Relaxed structures: Nb2VSi2

In Nb2VSi2, every Nb atom was replaced by Zr or W. Each began in the structure of Nb2VSi2, and the atoms and the lattice relaxed within its symmetry.

Nb2VSi2 (P4/mbm), relaxed in MS-PBEl (VASP):
{"group": "P4/mbm", "cell": {"a": 6.508, "c": 3.536}, "sites": [["Nb", "4g", 0.1723, 0.6723, 0], ["Si", "4h", 0.1304, 0.3696, 0.5], ["V", "2b", 0, 0, 0.5]]}

Zr2VSi2 (P4/mbm), relaxed in r2SCAN+SOC (our DFT code):
{"group": "P4/mbm", "cell": {"a": 6.668, "c": 3.808}, "sites": [["Si", "4h", 0.1278, 0.3722, 0.5], ["V", "2b", 0, 0, 0.5], ["Zr", "4g", 0.1754, 0.6754, 0]]}

Zr2VSi2 (P4/mbm), relaxed in MS-PBEl (VASP):
{"group": "P4/mbm", "cell": {"a": 6.676, "c": 3.807}, "sites": [["Si", "4h", 0.1276, 0.3724, 0.5], ["V", "2b", 0, 0, 0.5], ["Zr", "4g", 0.1757, 0.6757, 0]]}

W2VSi2 (P4/mbm), relaxed in PBEsol (our DFT code):
{"group": "P4/mbm", "cell": {"a": 6.391, "c": 3.372}, "sites": [["Si", "4h", 0.135, 0.365, 0.5], ["V", "2b", 0, 0, 0.5], ["W", "4g", 0.1639, 0.6639, 0]]}

W2VSi2 (P4/mbm), relaxed in r2SCAN+SOC (our DFT code):
{"group": "P4/mbm", "cell": {"a": 6.394, "c": 3.39}, "sites": [["Si", "4h", 0.1344, 0.3656, 0.5], ["V", "2b", 0, 0, 0.5], ["W", "4g", 0.1645, 0.6645, 0]]}

W2VSi2 (P4/mbm), relaxed in MS-PBEl (VASP):
{"group": "P4/mbm", "cell": {"a": 6.42, "c": 3.37}, "sites": [["Si", "4h", 0.1352, 0.3648, 0.5], ["V", "2b", 0, 0, 0.5], ["W", "4g", 0.1634, 0.6634, 0]]}

Zr2VSi2 (P4/mbm), held on the lattice of Nb2VSi2, relaxed in r2SCAN (our DFT code):
{"group": "P4/mbm", "cell": {"a": 6.506, "c": 3.538}, "sites": [["Si", "4h", 0.1264, 0.3736, 0.5], ["V", "2b", 0, 0, 0.5], ["Zr", "4g", 0.1758, 0.6758, 0]]}

Zr2VSi2 (P4/mbm), held on the lattice of Nb2VSi2, relaxed in PBEsol (our DFT code):
{"group": "P4/mbm", "cell": {"a": 6.478, "c": 3.515}, "sites": [["Si", "4h", 0.1271, 0.3729, 0.5], ["V", "2b", 0, 0, 0.5], ["Zr", "4g", 0.1754, 0.6754, 0]]}

Zr2VSi2 (P4/mbm), held on the lattice of Nb2VSi2, relaxed in r2SCAN+SOC (our DFT code):
{"group": "P4/mbm", "cell": {"a": 6.507, "c": 3.537}, "sites": [["Si", "4h", 0.1264, 0.3736, 0.5], ["V", "2b", 0, 0, 0.5], ["Zr", "4g", 0.1758, 0.6758, 0]]}

Zr2VSi2 (P4/mbm), held on the lattice of Nb2VSi2, relaxed in MS-PBEl (VASP):
{"group": "P4/mbm", "cell": {"a": 6.508, "c": 3.536}, "sites": [["Si", "4h", 0.1264, 0.3736, 0.5], ["V", "2b", 0, 0, 0.5], ["Zr", "4g", 0.176, 0.676, 0]]}
